Relaxed structures: MnHgSeTe

In MnHgSeTe, every Mn atom was replaced by Mg, Zn or Pb. Each began in the structure of MnHgSeTe, and the atoms and the lattice relaxed within its symmetry.

MgHgSeTe (Cm), relaxed in PBEsol:
{"group": "Cm", "cell": {"a": 7.675, "b": 4.443, "c": 14.386, "beta": 90.01}, "sites": [["Hg", "2a", 0.1659, 0.5, 0.981], ["Hg", "2a", 0.1661, 0.5, 0.5168], ["Mg", "2a", 0.3336, 0, 0.7525], ["Mg", "2a", 0.3341, 0, 0.2525], ["Se", "2a", 0.1672, 0.5, 0.7971], ["Se", "2a", 0.3327, 0, 0.5728], ["Te", "2a", 0.1678, 0.5, 0.3202], ["Te", "2a", 0.3325, 0, 0.0571]]}

MgHgSeTe (Cm), relaxed in r2SCAN:
{"group": "Cm", "cell": {"a": 7.718, "b": 4.463, "c": 14.494, "beta": 90.01}, "sites": [["Hg", "2a", 0.1661, 0.5, 0.9816], ["Hg", "2a", 0.1661, 0.5, 0.5151], ["Mg", "2a", 0.3336, 0, 0.7527], ["Mg", "2a", 0.3338, 0, 0.2522], ["Se", "2a", 0.1671, 0.5, 0.7971], ["Se", "2a", 0.3329, 0, 0.5741], ["Te", "2a", 0.1674, 0.5, 0.319], ["Te", "2a", 0.3329, 0, 0.0583]]}

MgHgSeTe (Cm), relaxed in HSE06:
{"group": "Cm", "cell": {"a": 7.722, "b": 4.457, "c": 14.472, "beta": 90.0}, "sites": [["Hg", "2a", 0.333, 0, 0.4858], ["Hg", "2a", 0.333, 0, 0.0172], ["Mg", "2a", 0.1669, 0.5, 0.2468], ["Mg", "2a", 0.1669, 0.5, 0.7489], ["Se", "2a", 0.1666, 0.5, 0.4262], ["Se", "2a", 0.3335, 0, 0.2019], ["Te", "2a", 0.1665, 0.5, 0.9422], ["Te", "2a", 0.3336, 0, 0.681]]}

MgHgSeTe (Cm), relaxed in HISS:
{"group": "Cm", "cell": {"a": 7.689, "b": 4.434, "c": 14.408, "beta": 90.04}, "sites": [["Hg", "2a", 0.3328, 0, 0.5144], ["Hg", "2a", 0.3334, 0, 0.9828], ["Mg", "2a", 0.1668, 0.5, 0.753], ["Mg", "2a", 0.1668, 0.5, 0.2511], ["Se", "2a", 0.1664, 0.5, 0.5733], ["Se", "2a", 0.3336, 0, 0.7986], ["Te", "2a", 0.1666, 0.5, 0.0572], ["Te", "2a", 0.3337, 0, 0.3196]]}

ZnHgSeTe (Cm), relaxed in PBEsol:
{"group": "Cm", "cell": {"a": 7.417, "b": 4.301, "c": 14.18, "beta": 90.03}, "sites": [["Hg", "2a", 0.166, 0.5, 0.5107], ["Hg", "2a", 0.1664, 0.5, 0.981], ["Se", "2a", 0.1676, 0.5, 0.7963], ["Se", "2a", 0.3323, 0, 0.5782], ["Te", "2a", 0.1675, 0.5, 0.3136], ["Te", "2a", 0.3325, 0, 0.0674], ["Zn", "2a", 0.3337, 0, 0.2524], ["Zn", "2a", 0.334, 0, 0.7505]]}

ZnHgSeTe (Cm), relaxed in r2SCAN:
{"group": "Cm", "cell": {"a": 7.474, "b": 4.329, "c": 14.315, "beta": 90.03}, "sites": [["Hg", "2a", 0.1661, 0.5, 0.9808], ["Hg", "2a", 0.1661, 0.5, 0.5104], ["Se", "2a", 0.1675, 0.5, 0.7965], ["Se", "2a", 0.3326, 0, 0.5787], ["Te", "2a", 0.1674, 0.5, 0.3136], ["Te", "2a", 0.3325, 0, 0.0677], ["Zn", "2a", 0.3337, 0, 0.2523], ["Zn", "2a", 0.3341, 0, 0.7499]]}

ZnHgSeTe (Cm), relaxed in HSE06:
{"group": "Cm", "cell": {"a": 7.527, "b": 4.343, "c": 14.236, "beta": 90.01}, "sites": [["Hg", "2a", 0.3329, 0, 0.5097], ["Hg", "2a", 0.3332, 0, 0.9842], ["Se", "2a", 0.1664, 0.5, 0.577], ["Se", "2a", 0.3336, 0, 0.7977], ["Te", "2a", 0.1665, 0.5, 0.066], ["Te", "2a", 0.3335, 0, 0.3134], ["Zn", "2a", 0.1669, 0.5, 0.2514], ["Zn", "2a", 0.167, 0.5, 0.7505]]}

ZnHgSeTe (Cm), relaxed in HISS:
{"group": "Cm", "cell": {"a": 7.475, "b": 4.313, "c": 14.152, "beta": 90.0}, "sites": [["Hg", "2a", 0.3328, 0, 0.5097], ["Hg", "2a", 0.333, 0, 0.9841], ["Se", "2a", 0.1664, 0.5, 0.577], ["Se", "2a", 0.3336, 0, 0.7979], ["Te", "2a", 0.1664, 0.5, 0.066], ["Te", "2a", 0.3336, 0, 0.3136], ["Zn", "2a", 0.167, 0.5, 0.2514], ["Zn", "2a", 0.1671, 0.5, 0.7504]]}

PbHgSeTe (Cm), relaxed in PBEsol:
{"group": "Cm", "cell": {"a": 7.564, "b": 4.391, "c": 15.587, "beta": 99.18}, "sites": [["Hg", "2a", 0.2217, 0, 0.4849], ["Hg", "2a", 0.2339, 0.5, 0.0119], ["Pb", "2a", 0.4872, 0, 0.2762], ["Pb", "2a", 0.4898, 0.5, 0.7775], ["Se", "2a", 0.2902, 0.5, 0.1819], ["Se", "2a", 0.3671, 0.5, 0.4201], ["Te", "2a", 0.2869, 0, 0.6663], ["Te", "2a", 0.3732, 0, 0.9311]]}

PbHgSeTe (Cm), relaxed in r2SCAN:
{"group": "Cm", "cell": {"a": 7.65, "b": 4.433, "c": 15.921, "beta": 99.22}, "sites": [["Hg", "2a", 0.2673, 0, 0.9883], ["Hg", "2a", 0.2759, 0.5, 0.5148], ["Pb", "2a", 0.0119, 0.5, 0.7274], ["Pb", "2a", 0.0135, 0, 0.2259], ["Se", "2a", 0.1302, 0, 0.5759], ["Se", "2a", 0.2089, 0, 0.8187], ["Te", "2a", 0.1265, 0.5, 0.065], ["Te", "2a", 0.2158, 0.5, 0.3341]]}

PbHgSeTe (Cm), relaxed in HSE06:
{"group": "Cm", "cell": {"a": 7.672, "b": 4.416, "c": 15.895, "beta": 99.27}, "sites": [["Hg", "2a", 0.2676, 0, 0.9891], ["Hg", "2a", 0.2731, 0.5, 0.5141], ["Pb", "2a", 0.0134, 0, 0.2257], ["Pb", "2a", 0.0145, 0.5, 0.7281], ["Se", "2a", 0.127, 0, 0.5755], ["Se", "2a", 0.212, 0, 0.8191], ["Te", "2a", 0.1261, 0.5, 0.0651], ["Te", "2a", 0.2163, 0.5, 0.3334]]}

PbHgSeTe (Cm), relaxed in HISS:
{"group": "Cm", "cell": {"a": 7.628, "b": 4.391, "c": 15.85, "beta": 99.23}, "sites": [["Hg", "2a", 0.2675, 0, 0.9892], ["Hg", "2a", 0.2728, 0.5, 0.5142], ["Pb", "2a", 0.0138, 0, 0.2267], ["Pb", "2a", 0.015, 0.5, 0.7288], ["Se", "2a", 0.1263, 0, 0.5742], ["Se", "2a", 0.2123, 0, 0.8194], ["Te", "2a", 0.1255, 0.5, 0.0638], ["Te", "2a", 0.2166, 0.5, 0.3338]]}

MgHgSeTe (Cm), held on the lattice of MnHgSeTe, relaxed in PBEsol:
{"group": "Cm", "cell": {"a": 7.405, "b": 4.361, "c": 14.224, "beta": 90.74}, "sites": [["Hg", "2a", 0.1589, 0.5, 0.5158], ["Hg", "2a", 0.164, 0.5, 0.9787], ["Mg", "2a", 0.335, 0, 0.7528], ["Mg", "2a", 0.3388, 0, 0.2516], ["Se", "2a", 0.172, 0.5, 0.7963], ["Se", "2a", 0.3252, 0, 0.5745], ["Te", "2a", 0.1769, 0.5, 0.3215], ["Te", "2a", 0.3293, 0, 0.0588]]}
